Relaxed structures: HfZrGe2O8

One point defect at a time was put into HfZrGe2O8: O vacancy (site 1 of 8); O vacancy (site 6 of 8); H interstitial. The perfect cell has 24 atoms. Its lattice was held, and the atoms relaxed.

HfZrGe2O8 (Pm), relaxed in r2SCAN:
{"group": "Pm", "cell": {"a": 4.603, "b": 3.082, "c": 9.302, "beta": 90.04}, "sites": [["Ge", "1a", 0.0032, 0, 0.4863], ["Ge", "1b", 0.5032, 0.5, 0.2625], ["Hf", "1a", 0.999, 0, 0.0147], ["O", "1a", 0.2808, 0, 0.6321], ["O", "1a", 0.3207, 0, 0.1709], ["O", "1a", 0.6974, 0, 0.3534], ["O", "1a", 0.6989, 0, 0.842], ["O", "1b", 0.1966, 0.5, 0.9108], ["O", "1b", 0.1978, 0.5, 0.3954], ["O", "1b", 0.7813, 0.5, 0.1174], ["O", "1b", 0.8217, 0.5, 0.5779], ["Zr", "1b", 0.4993, 0.5, 0.7367]]}

HfZrGe2O8 (Pm), relaxed in PBEsol:
{"group": "Pm", "cell": {"a": 4.609, "b": 3.081, "c": 9.3, "beta": 90.04}, "sites": [["Ge", "1a", 0.0032, 0, 0.4869], ["Ge", "1b", 0.5031, 0.5, 0.262], ["Hf", "1a", 0.9996, 0, 0.0137], ["O", "1a", 0.2824, 0, 0.6336], ["O", "1a", 0.3199, 0, 0.17], ["O", "1a", 0.6957, 0, 0.3535], ["O", "1a", 0.6993, 0, 0.8418], ["O", "1b", 0.1961, 0.5, 0.3955], ["O", "1b", 0.1975, 0.5, 0.9105], ["O", "1b", 0.7826, 0.5, 0.1161], ["O", "1b", 0.8208, 0.5, 0.579], ["Zr", "1b", 0.4998, 0.5, 0.7374]]}

A neutral O vacancy (site 1 of 8) in HfZrGe2O8 (Pm), 24-atom cell, relaxed in r2SCAN:
23
Lattice="-4.603 3.0819 -0.0017 4.603 3.0819 0.0017 -0.0033 -3.0819 -9.3018" pbc="T T T"
Hf 0.137 0.054 -9.216
Hf 4.543 0.069 -9.151
O 0.962 -1.52 -8.229
O 1.062 1.625 -8.225
O 3.082 0.044 -7.703
Ge -1.974 1.259 -7.182
Ge 2.116 1.34 -6.68
O 1.263 -0.025 -5.969
O 1.441 2.975 -6.041
O 3.669 1.533 -5.659
O -0.935 1.554 -5.574
Ge -0.06 0.01 -4.755
Ge 0.008 3.076 -4.809
O -3.8 1.513 -3.932
O 0.788 1.574 -3.854
O -1.3 -0.012 -3.394
O -1.315 3.134 -3.427
Zr -2.286 1.587 -2.509
Zr 2.287 1.541 -2.42
O -3.269 3.077 -1.491
O 1.416 3.139 -1.438
O -0.934 1.643 -0.807
O -0.939 4.627 -0.793

A neutral O vacancy (site 1 of 8) in HfZrGe2O8 (Pm), 24-atom cell, relaxed in PBEsol:
23
Lattice="-4.6093 3.0814 -0.0016 4.6093 3.0814 0.0016 -0.0032 -3.0814 -9.2996" pbc="T T T"
Hf 0.146 0.059 -9.229
Hf 4.539 0.072 -9.169
O 0.941 -1.519 -8.243
O 1.035 1.634 -8.226
O 3.081 0.067 -7.723
Ge -2.001 1.276 -7.165
Ge 2.125 1.348 -6.687
O 1.292 -0.049 -5.976
O 1.453 2.979 -6.029
O 3.691 1.533 -5.66
O -0.922 1.553 -5.562
Ge 0.012 3.075 -4.799
Ge -0.049 0 -4.75
O -3.787 1.512 -3.926
O 0.789 1.561 -3.834
O -1.306 -0.036 -3.38
O -1.317 3.153 -3.411
Zr -2.264 1.584 -2.522
Zr 2.274 1.535 -2.397
O -3.278 3.052 -1.499
O 1.421 3.154 -1.443
O -0.931 1.651 -0.83
O -0.971 4.618 -0.772

A neutral O vacancy (site 6 of 8) in HfZrGe2O8 (Pm), 24-atom cell, relaxed in r2SCAN:
23
Lattice="-4.603 3.0819 -0.0017 4.603 3.0819 0.0017 -0.0033 -3.0819 -9.3018" pbc="T T T"
Hf -0.012 0.003 -9.174
Hf -0.004 3.033 -9.111
O 0.986 -1.541 -8.226
O 0.976 1.5 -8.19
O -1.512 -0.032 -7.764
O 3.093 0.022 -7.697
Ge -2.371 1.527 -6.876
Ge 2.298 1.544 -6.819
O 1.354 0.009 -5.967
O 1.36 3.063 -6.049
O -1.062 1.566 -5.644
O 3.732 1.643 -5.587
Ge -0.2 0.196 -4.947
Ge 0.315 3.361 -4.454
O 0.747 1.49 -3.911
O -1.249 -0.104 -3.395
O -1.36 3.08 -3.386
Zr -2.145 1.489 -2.405
Zr 2.206 1.473 -2.433
O -3.258 2.965 -1.479
O 1.346 3.098 -1.489
O -0.871 1.494 -0.854
O -0.974 4.618 -0.792

A neutral O vacancy (site 6 of 8) in HfZrGe2O8 (Pm), 24-atom cell, relaxed in PBEsol:
23
Lattice="-4.6093 3.0814 -0.0016 4.6093 3.0814 0.0016 -0.0032 -3.0814 -9.2996" pbc="T T T"
Hf -0.017 0.008 -9.187
Hf 0.009 3.035 -9.109
O 0.987 -1.528 -8.237
O 0.981 1.493 -8.203
O -1.505 -0.018 -7.772
O 3.111 0.024 -7.702
Ge -2.362 1.536 -6.875
Ge 2.306 1.548 -6.826
O 1.383 3.064 -6.05
O 1.371 0.01 -5.963
O -1.035 1.593 -5.63
O 3.75 1.636 -5.597
Ge -0.195 0.187 -4.936
Ge 0.286 3.342 -4.468
O 0.738 1.463 -3.88
O -1.286 -0.118 -3.392
O -1.388 3.084 -3.368
Zr -2.137 1.485 -2.398
Zr 2.194 1.47 -2.41
O -3.261 2.95 -1.467
O 1.325 3.111 -1.509
O -0.869 1.489 -0.857
O -0.985 4.63 -0.788

A neutral H interstitial in HfZrGe2O8 (Pm), 24-atom cell, relaxed in r2SCAN:
25
Lattice="-4.603 3.0819 -0.0017 4.603 3.0819 0.0017 -0.0033 -3.0819 -9.3018" pbc="T T T"
Hf 0.007 -3.01 -9.132
Hf 0.007 0.052 -9.132
O 0.893 1.603 -8.12
O 0.86 -1.479 -7.994
O -1.544 0.06 -7.712
O 3.059 0.063 -7.71
Ge -2.232 1.603 -6.805
Ge 2.173 1.603 -6.843
H -0.165 -1.479 -6.519
O 1.461 0.092 -5.887
O 1.461 3.113 -5.887
O 3.823 1.603 -5.738
O -0.823 1.603 -5.566
Ge 0.066 0.122 -4.629
Ge 0.066 3.083 -4.629
O -3.796 1.603 -3.836
O 0.822 1.603 -3.75
O -1.323 0.041 -3.404
O -1.323 3.165 -3.404
Zr -2.274 1.603 -2.398
Zr 2.364 1.603 -2.334
O -3.217 3.134 -1.351
O 1.386 3.153 -1.349
O -0.898 1.603 -0.807
O -0.913 4.684 -0.759

A neutral H interstitial in HfZrGe2O8 (Pm), 24-atom cell, relaxed in PBEsol:
25
Lattice="-4.6093 3.0814 -0.0016 4.6093 3.0814 0.0016 -0.0032 -3.0814 -9.2996" pbc="T T T"
Hf 0.002 -3.012 -9.134
Hf 0.002 0.054 -9.134
O 0.879 1.602 -8.119
O 0.821 -1.479 -7.972
O -1.556 0.063 -7.732
O 3.054 0.06 -7.731
Ge -2.236 1.602 -6.798
Ge 2.18 1.602 -6.845
H -0.134 -1.479 -6.563
O 1.484 0.089 -5.873
O 1.484 3.116 -5.873
O 3.855 1.602 -5.75
O -0.807 1.602 -5.569
Ge 0.064 0.116 -4.626
Ge 0.064 3.088 -4.626
O -3.806 1.602 -3.81
O 0.813 1.602 -3.727
O -1.344 0.039 -3.394
O -1.344 3.166 -3.394
Zr -2.277 1.602 -2.391
Zr 2.356 1.602 -2.328
O -3.209 3.131 -1.345
O 1.4 3.155 -1.343
O -0.889 1.602 -0.82
O -0.912 4.684 -0.768
